Relaxed structures: MgCd2S2Se

In MgCd2S2Se, every Mg atom was replaced by Zn, Hg or Pb. Each began in the structure of MgCd2S2Se, and the atoms and the lattice relaxed within its symmetry.

MgCd2S2Se (P3m1), relaxed in PBEsol (GPAW):
{"group": "P3m1", "cell": {"a": 4.142, "c": 10.108}, "sites": [["Cd", "1b", "1/3", "2/3", 0.0025], ["Cd", "1c", "2/3", "1/3", 0.6721], ["Mg", "1a", 0, 0, 0.3256], ["S", "1a", 0, 0, 0.084], ["S", "1b", "1/3", "2/3", 0.7535], ["Se", "1c", "2/3", "1/3", 0.4123]]}

MgCd2S2Se (P3m1), relaxed in LDA (SIESTA):
{"group": "P3m1", "cell": {"a": 4.117, "c": 10.037}, "sites": [["Cd", "1b", "1/3", "2/3", 0.0021], ["Cd", "1c", "2/3", "1/3", 0.6732], ["Mg", "1a", 0, 0, 0.3255], ["S", "1a", 0, 0, 0.0831], ["S", "1b", "1/3", "2/3", 0.7533], ["Se", "1c", "2/3", "1/3", 0.4127]]}

ZnCd2S2Se (P3m1), relaxed in PBEsol (GPAW):
{"group": "P3m1", "cell": {"a": 4.067, "c": 9.986}, "sites": [["Cd", "1b", "1/3", "2/3", 0.0063], ["Cd", "1c", "2/3", "1/3", 0.6658], ["S", "1a", 0, 0, 0.0941], ["S", "1b", "1/3", "2/3", 0.7549], ["Se", "1c", "2/3", "1/3", 0.4031], ["Zn", "1a", 0, 0, 0.3258]]}

ZnCd2S2Se (P3m1), relaxed in LDA (SIESTA):
{"group": "P3m1", "cell": {"a": 4.042, "c": 9.917}, "sites": [["Cd", "1b", "1/3", "2/3", 0.0061], ["Cd", "1c", "2/3", "1/3", 0.6672], ["S", "1a", 0, 0, 0.0928], ["S", "1b", "1/3", "2/3", 0.7548], ["Se", "1c", "2/3", "1/3", 0.4039], ["Zn", "1a", 0, 0, 0.3251]]}

PbCd2S2Se (P3m1), unstable to distortion according to a learned potential, relaxed in PBEsol (GPAW):
{"group": "P3m1", "cell": {"a": 4.169, "c": 11.311}, "sites": [["Cd", "1b", "1/3", "2/3", 0.9818], ["Cd", "1c", "2/3", "1/3", 0.6918], ["Pb", "1a", 0, 0, 0.3193], ["S", "1a", 0, 0, 0.0495], ["S", "1b", "1/3", "2/3", 0.7541], ["Se", "1c", "2/3", "1/3", 0.4536]]}

PbCd2S2Se (P3m1), unstable to distortion according to a learned potential, relaxed in PBE (VASP):
{"group": "P3m1", "cell": {"a": 4.263, "c": 11.508}, "sites": [["Cd", "1b", "1/3", "2/3", 0.9826], ["Cd", "1c", "2/3", "1/3", 0.6914], ["Pb", "1a", 0, 0, 0.3205], ["S", "1a", 0, 0, 0.0504], ["S", "1b", "1/3", "2/3", 0.7536], ["Se", "1c", "2/3", "1/3", 0.4516]]}

PbCd2S2Se (P3m1), unstable to distortion according to a learned potential, relaxed in LDA (SIESTA):
{"group": "P3m1", "cell": {"a": 4.142, "c": 11.222}, "sites": [["Cd", "1b", "1/3", "2/3", 0.9814], ["Cd", "1c", "2/3", "1/3", 0.6924], ["Pb", "1a", 0, 0, 0.3174], ["S", "1a", 0, 0, 0.0498], ["S", "1b", "1/3", "2/3", 0.7546], ["Se", "1c", "2/3", "1/3", 0.4543]]}
